Trigonal TaW2Mo2 from first principles

This crystal was built from NbW2Mo2 (R-3m; itself made from Mo by substitution) by replacing Nb by Ta.

We optimised the atoms and lattice with plane-wave PBE in VASP, keeping the symmetry. We then ran SCAN (VASP) on the result. For comparison we relaxed it with the machine-learned potential SevenNet-0.

Computing times, on virtual CPUs of a shared server
Method | k-points | One run
PBE (VASP) | 13×13×13 | 2.3 min on 2 CPUs
SCAN (VASP) | 13×13×13 | 5.6 min on 4 CPUs
SevenNet-0 | n/a | under 1 s on 1 CPU
One run is the wall time to compute the 5-atom cell from scratch, at fixed geometry with those k-points, plus any analysis of its bands, orbitals and charges, which differs between methods.

A machine-learned potential finds that this structure, once disturbed, distorts and gains at least 390 meV per atom. The density of states is a broadened average over interpolated bands, and can be 20% or more from the value at the Fermi level itself.

The crystal is trigonal, R-3m (No. 166, hexagonal axes), with a = 3.021 Å, c = 31.994 Å. Its sites are Ta 3b (0, 0, 1/2); Mo 6c (0, 0, 0.3007); W 6c (0, 0, 0.0972).

Formation energy (eV/atom): PBE gives 0.338, SevenNet-0 gives −0.015
Volume per atom (Å³): PBE gives 16.85, SevenNet-0 gives 16.78
Density of states at E_F (states/eV per atom): PBE gives 0.71, SCAN gives 0.63

It has no band gap in PBE, and the states at the Fermi level are mainly Mo d and W d.

At 0 K, SevenNet-0 finds it unstable against strain. In PBE it is unstable against its elements.